Sc2Rh4PbAl (P4/mmm)

Sc2Rh4PbAl was built from Sc2Rh4InAl (P4/mmm) by replacing In by Tl, then replacing Tl by Pb.

r2SCAN: meta-GGA DFT (our DFT code), gave the structure
HSE06: hybrid DFT (our DFT code), relaxed for itself
PBEsol: plane-wave DFT (our DFT code), relaxed for itself
MACE-MPA-0: machine-learned potential, relaxed for itself

Computing times, on virtual CPUs of a shared AMD EPYC server
Method | k-points | One run
r2SCAN (our DFT code) | 8×8×6 | 63 s on 1 CPU
r2SCAN (VASP) | 8×8×6 | not given
PBEsol (our DFT code) | 8×8×6 | 49 s on 1 CPU
rSCAN (VASP) | 8×8×6 | not given
HSEsol (our DFT code) | 7×7×5 | 1.7 min on 4 CPUs
HSE06 (our DFT code) | 7×7×5 | 89 s on 4 CPUs
MACE-MPA-0 | n/a | under 1 s on 1 CPU
One run is the wall time to compute the 8-atom cell from scratch, at fixed geometry with those k-points, plus any analysis of its bands, orbitals and charges, which differs between methods.

HSE06 tends to make a metal's bands too wide and its moments too large, so a GGA is often nearer to measurement. The density of states is a broadened average over interpolated bands, and can be 20% or more from the value at the Fermi level itself.

The crystal is tetragonal (P4/mmm). Its primitive cell in extended XYZ format, in Å:
8
Lattice="4.3577 0 0 0 4.3577 0 0 0 6.7215" pbc="T T T"
Al 2.179 2.179 0
Sc 0 0 0
Sc 2.179 2.179 3.361
Rh 0 2.179 1.553
Rh 0 2.179 5.168
Rh 2.179 0 1.553
Rh 2.179 0 5.168
Pb 0 0 3.361

Property | Method and value
Formation energy (eV/atom) | r2SCAN gives −0.918, HSE06 gives −1.095, PBEsol gives −0.844, MACE-MPA-0 gives −0.844
Volume per atom (Å³) | r2SCAN gives 15.95, HSE06 gives 15.83, PBEsol gives 15.68, MACE-MPA-0 gives 16.25
Bulk modulus (GPa) | r2SCAN gives 167, PBEsol gives 170, MACE-MPA-0 gives 159
Density of states at E_F (states/eV per atom) | r2SCAN gives 0.29, HSE06 gives 0.25, PBEsol gives 0.30
Shear modulus (GPa) | r2SCAN gives 79, PBEsol gives 79, MACE-MPA-0 gives 60
Debye temperature from elasticity (K) | r2SCAN gives 379, PBEsol gives 379, MACE-MPA-0 gives 332
Highest phonon at Γ (cm⁻¹) | HSE06 gives 320, PBEsol gives 315, MACE-MPA-0 gives 298

It has no band gap in r2SCAN. It has none in HSEsol or HSE06 either.

At 0 K, PBEsol finds no imaginary vibration at the zone centre.